Computed properties of Ba4Tl3InBi4 (Cm)

Ba4Tl3InBi4 was derived from BaTlSb (P63mc) by replacing 25% of the Tl by In in an ordered pattern, then replacing Sb by Bi.

Method
The geometry is from r2SCAN (500 eV cutoff) under symmetry constraints. Single-point runs followed with the hybrid HSE06. Values from PBEsol follow a separate relaxation.

Computing times, on virtual CPUs of a shared AMD EPYC server
Method | k-points | One run
r2SCAN | 5×3×5 | 1.7 min on 2 CPUs
PBEsol | 5×3×5 | 2.1 min on 1 CPU
r2SCAN+D4 | 5×3×5 | 2 min on 1 CPU
HSE06 | 4×2×4 | 2.2 min on 4 CPUs
One run is the wall time to compute the 12-atom cell from scratch, at fixed geometry with those k-points, plus any analysis of its bands, orbitals and charges, which differs between methods. Semilocal runs correct the energies, forces and stresses of HSE06 for a coarse k-mesh, and a single run's time leaves them out.

Spin-orbit coupling is left out of the properties listed below, though the crystal holds Bi and Tl. The HSE06 k-mesh is coarse, which can put its gap about 0.05 eV off.

Structure
The crystal is monoclinic (Cm). Its primitive cell in POSCAR format:
Ba4Tl3InBi4
1.0
-4.9779 0 0
0 8.6122 0.0008
2.489 -4.3071 -11.3281
Bi Ba In Tl
4 4 1 3
Direct
0.8357 0.1662 0.6714
0.336 0.6719 0.672
0.0851 0.7513 0.1701
0.5872 0.2545 0.1744
0.9996 0.3285 0.9992
0.4985 0.8361 0.9969
0.2475 0.9142 0.495
0.7488 0.4152 0.4976
0.8937 0.8953 0.7875
0.3985 0.397 0.7971
0.6478 0.6494 0.2956
0.1481 0.147 0.2963

Properties
Property | r2SCAN | HSE06 | PBEsol
Band gap (eV) | 0.86 | 0.94 | 0.63
Formation energy (eV/atom) | −0.751 | n/a | −0.608
Volume per atom (Å³) | 40.47 | n/a | 38.63
Bulk modulus (GPa) | n/a | n/a | 29
Harmonic-mean hole mass (m_e) | 0.43 | 0.36 | 0.41
Shear modulus (GPa) | n/a | n/a | 15

In r2SCAN the gap is indirect; the valence edge is mainly Bi p. The hybrid DD-PBE0 in a DFT program has no result, as it needs a permittivity, and no sound one was reached.

Stability
At 0 K, r2SCAN finds no imaginary vibration at the zone centre.